Relaxed structures: RuSi

Biaxial strain was applied to RuSi in the (110) plane. Positive strain is tensile. The atoms and the rest of the lattice relaxed, so that the only stress is the imposed one.

RuSi (Pm-3m), relaxed in PW91 (GPAW):
{"group": "Pm-3m", "cell": {"a": 2.943}, "sites": [["Ru", "1a", 0, 0, 0], ["Si", "1b", 0.5, 0.5, 0.5]]}

RuSi (Pm-3m), relaxed in vdW-DF-C09 (SIESTA):
{"group": "Pm-3m", "cell": {"a": 2.923}, "sites": [["Ru", "1a", 0, 0, 0], ["Si", "1b", 0.5, 0.5, 0.5]]}

RuSi (Pm-3m), -1.5% biaxial strain in the (110) plane, relaxed in PBEsol (VASP):
{"group": "Cmmm", "cell": {"a": 4.054, "b": 4.174, "c": 2.867}, "sites": [["Ru", "2a", 0, 0, 0], ["Si", "2c", 0, 0.5, 0.5]]}

RuSi (Pm-3m), -1.5% biaxial strain in the (110) plane, relaxed in PW91 (GPAW):
{"group": "Cmmm", "cell": {"a": 4.1, "b": 4.224, "c": 2.899}, "sites": [["Ru", "2a", 0, 0, 0], ["Si", "2c", 0, 0.5, 0.5]]}

RuSi (Pm-3m), -1.5% biaxial strain in the (110) plane, relaxed in r2SCAN (VASP):
{"group": "Cmmm", "cell": {"a": 4.063, "b": 4.184, "c": 2.873}, "sites": [["Ru", "2a", 0, 0, 0], ["Si", "2c", 0, 0.5, 0.5]]}

RuSi (Pm-3m), +1.5% biaxial strain in the (110) plane, relaxed in PBEsol (VASP):
{"group": "Cmmm", "cell": {"a": 4.062, "b": 4.178, "c": 2.954}, "sites": [["Ru", "2a", 0, 0, 0], ["Si", "2c", 0, 0.5, 0.5]]}

RuSi (Pm-3m), +1.5% biaxial strain in the (110) plane, relaxed in PW91 (GPAW):
{"group": "Cmmm", "cell": {"a": 4.103, "b": 4.225, "c": 2.987}, "sites": [["Ru", "2a", 0, 0, 0], ["Si", "2c", 0, 0.5, 0.5]]}

RuSi (Pm-3m), +1.5% biaxial strain in the (110) plane, relaxed in r2SCAN (VASP):
{"group": "Cmmm", "cell": {"a": 4.068, "b": 4.186, "c": 2.96}, "sites": [["Ru", "2a", 0, 0, 0], ["Si", "2c", 0, 0.5, 0.5]]}

RuSi (Pm-3m), +3% biaxial strain in the (110) plane, relaxed in PBEsol (VASP):
{"group": "Cmmm", "cell": {"a": 4.01, "b": 4.24, "c": 2.998}, "sites": [["Ru", "2a", 0, 0, 0], ["Si", "2c", 0, 0.5, 0.5]]}

RuSi (Pm-3m), +3% biaxial strain in the (110) plane, relaxed in PW91 (GPAW):
{"group": "Cmmm", "cell": {"a": 4.048, "b": 4.287, "c": 3.031}, "sites": [["Ru", "2a", 0, 0, 0], ["Si", "2c", 0, 0.5, 0.5]]}

RuSi (Pm-3m), +3% biaxial strain in the (110) plane, relaxed in r2SCAN (VASP):
{"group": "Cmmm", "cell": {"a": 4.016, "b": 4.248, "c": 3.004}, "sites": [["Ru", "2a", 0, 0, 0], ["Si", "2c", 0, 0.5, 0.5]]}

RuSi (Pm-3m), +3% biaxial strain in the (110) plane, relaxed in vdW-DF-C09 (SIESTA):
{"group": "Cmmm", "cell": {"a": 4.029, "b": 4.258, "c": 3.011}, "sites": [["Ru", "2a", 0, 0, 0], ["Si", "2c", 0, 0.5, 0.5]]}

RuSi (Pm-3m), +3% biaxial strain in the (110) plane, other dimensions held, relaxed in PBEsol (VASP):
{"group": "Cmmm", "cell": {"a": 4.116, "b": 4.24, "c": 2.998}, "sites": [["Ru", "2a", 0, 0, 0], ["Si", "2c", 0, 0.5, 0.5]]}

RuSi (Pm-3m), +3% biaxial strain in the (110) plane, other dimensions held, relaxed in PW91 (GPAW):
{"group": "Cmmm", "cell": {"a": 4.162, "b": 4.287, "c": 3.031}, "sites": [["Ru", "2a", 0, 0, 0], ["Si", "2c", 0, 0.5, 0.5]]}

RuSi (Pm-3m), +3% biaxial strain in the (110) plane, other dimensions held, relaxed in r2SCAN (VASP):
{"group": "Cmmm", "cell": {"a": 4.125, "b": 4.248, "c": 3.004}, "sites": [["Ru", "2a", 0, 0, 0], ["Si", "2c", 0, 0.5, 0.5]]}
